Relaxed structures: CrCdO6I

Films of CrCdO6I with (11-20) faces were cut to different thicknesses. Each has the bulk's composition, and bare surfaces. Indices refer to the conventional cell of the ordered crystal (P312). The in-plane lattice was held at the bulk's, and all atoms relaxed.

The (11-20) surface of CrCdO6I (P312), 5.1 Å film, spin-polarized, not the ground state, relaxed in HSE06:
18
Lattice="4.8642 0 0 0 8.8252 0 0 0 17.4571" pbc="T T F"
O 3.675 6.083 6.289
O 3.479 2.625 6.84
O 3.78 8.809 6.79
I 2.611 7.393 6.952
Cd 4.3 4.499 7.714
O 1.544 0.414 7.758
Cr 2.927 1.454 7.811
O 1.171 5.694 8.143
O 1.774 2.741 8.747
O 3.09 7.154 8.71
O 3.694 1.281 9.314
Cr 1.937 5.867 9.647
Cd 0.564 0.087 9.743
O 3.32 4.827 9.699
I 2.253 2.98 10.505
O 1.385 7.038 10.617
O 1.084 4.397 10.667
O 1.19 1.671 11.168

The (11-20) surface of CrCdO6I (P312), 5.1 Å film, spin-polarized, not the ground state, relaxed in PBEsol:
18
Lattice="4.8085 0 0 0 8.8488 0 0 0 17.4571" pbc="T T F"
O 3.795 6.042 6.445
O 3.486 2.659 6.797
O 3.805 0.016 6.883
I 2.672 7.355 7.049
O 1.478 0.408 7.705
Cr 2.839 1.479 7.746
Cd 4.45 4.374 7.848
O 1.262 5.817 8.148
O 1.641 2.821 8.59
O 3.168 7.246 8.867
O 3.547 1.392 9.31
Cd 0.358 8.798 9.609
Cr 1.97 5.903 9.712
O 3.331 4.833 9.752
I 2.136 2.931 10.408
O 1.003 4.44 10.574
O 1.322 7.083 10.66
O 1.014 1.618 11.012

The (11-20) surface of CrCdO6I (P312), 5.1 Å film, spin-polarized, not the ground state, relaxed in r2SCAN:
18
Lattice="4.8293 0 0 0 8.8463 0 0 0 17.4571" pbc="T T F"
O 3.822 6.038 6.467
O 3.48 2.663 6.788
O 3.8 8.844 6.854
I 2.699 7.338 7.038
O 1.467 0.449 7.694
Cr 2.837 1.481 7.73
Cd 4.503 4.342 7.872
O 1.275 5.804 8.162
O 1.655 2.849 8.612
O 3.174 7.273 8.845
O 3.554 1.38 9.295
Cd 0.326 8.765 9.585
Cr 1.992 5.904 9.727
O 3.362 4.872 9.763
I 2.131 2.915 10.419
O 1.03 4.421 10.603
O 1.349 7.087 10.669
O 1.007 1.615 10.99

The (11-20) surface of CrCdO6I (P312), 10.2 Å film, spin-polarized, not the ground state, relaxed in HSE06:
36
Lattice="4.8642 0 0 0 8.8252 0 0 0 22.5657" pbc="T T F"
O 2.224 2.164 6.215
O 3.843 5.997 6.615
O 3.594 0.079 6.998
I 2.643 7.219 7.259
Cr 2.42 1.364 7.532
Cd 0.064 4.532 7.779
O 1.325 0.154 8.017
O 1.503 6.012 8.341
O 1.352 2.861 8.508
O 3.448 7.271 8.985
O 3.476 1.786 9.054
O 3.447 4.393 9.387
Cd 0.005 0.038 9.855
Cr 2.421 5.943 9.999
I 2.392 3.007 10.05
O 1.36 4.404 10.732
O 1.399 1.677 10.881
O 1.387 7.287 10.998
O 3.478 2.875 11.568
O 3.465 6.089 11.685
O 3.504 8.817 11.834
I 2.472 7.42 12.516
Cr 2.443 1.531 12.567
Cd 4.859 4.45 12.711
O 1.417 8.806 13.179
O 1.388 6.198 13.511
O 1.417 2.859 13.58
O 3.512 7.273 14.058
O 3.362 1.6 14.225
O 3.539 4.566 14.549
Cd 4.8 0.119 14.787
Cr 2.444 5.777 15.034
I 2.221 2.807 15.307
O 1.27 4.492 15.568
O 1.022 1.585 15.951
O 2.64 6.576 16.351

The (11-20) surface of CrCdO6I (P312), 10.2 Å film, spin-polarized, not the ground state, relaxed in PBEsol:
36
Lattice="4.8085 0 0 0 8.8488 0 0 0 22.5657" pbc="T T F"
O 2.322 2.242 6.21
O 3.861 5.998 6.578
O 3.61 0.085 6.943
I 2.637 7.227 7.241
Cr 2.463 1.364 7.511
Cd 0.068 4.493 7.757
O 1.326 0.147 7.947
O 1.495 6.005 8.342
O 1.31 2.817 8.458
O 3.508 1.765 8.987
O 3.443 7.284 9.007
O 3.454 4.471 9.408
Cd 0.039 0.049 9.859
Cr 2.397 5.966 9.989
I 2.358 3.024 10.052
O 1.306 4.49 10.714
O 1.346 1.657 10.947
O 1.348 7.282 10.907
O 3.462 6.082 11.619
O 3.46 2.858 11.658
O 3.503 0.065 11.852
I 2.451 7.448 12.513
Cr 2.411 1.541 12.577
Cd 4.769 4.473 12.706
O 1.354 0.046 13.158
O 1.365 2.86 13.559
O 1.301 6.189 13.579
O 3.499 7.242 14.108
O 3.314 1.581 14.224
O 3.483 4.572 14.619
Cd 4.741 0.069 14.808
Cr 2.346 5.788 15.055
I 2.172 2.802 15.324
O 1.198 4.51 15.623
O 0.948 1.574 15.988
O 2.486 6.667 16.356

The (11-20) surface of CrCdO6I (P312), 10.2 Å film, spin-polarized, not the ground state, relaxed in r2SCAN:
36
Lattice="4.8293 0 0 0 8.8463 0 0 0 22.5657" pbc="T T F"
O 2.246 2.224 6.213
O 3.813 5.995 6.592
O 3.589 0.083 6.983
I 2.607 7.232 7.239
Cr 2.424 1.376 7.525
Cd 0.053 4.509 7.746
O 1.31 0.153 8.003
O 1.454 6.033 8.342
O 1.315 2.85 8.506
O 3.471 1.785 9.049
O 3.431 7.278 8.983
O 3.422 4.414 9.38
Cd 0.007 0.032 9.851
Cr 2.393 5.96 9.99
I 2.364 3.017 10.056
O 1.323 4.429 10.737
O 1.373 1.671 10.901
O 1.362 7.308 10.981
O 3.467 2.884 11.585
O 3.457 6.094 11.664
O 3.506 0.006 11.829
I 2.466 7.44 12.51
Cr 2.436 1.537 12.576
Cd 4.822 4.455 12.715
O 1.407 8.837 13.186
O 1.358 6.208 13.516
O 1.399 2.855 13.582
O 3.514 7.273 14.06
O 3.376 1.61 14.224
O 3.519 4.577 14.563
Cd 4.776 0.086 14.819
Cr 2.406 5.799 15.041
I 2.222 2.809 15.327
O 1.24 4.506 15.583
O 1.016 1.572 15.974
O 2.584 6.647 16.352
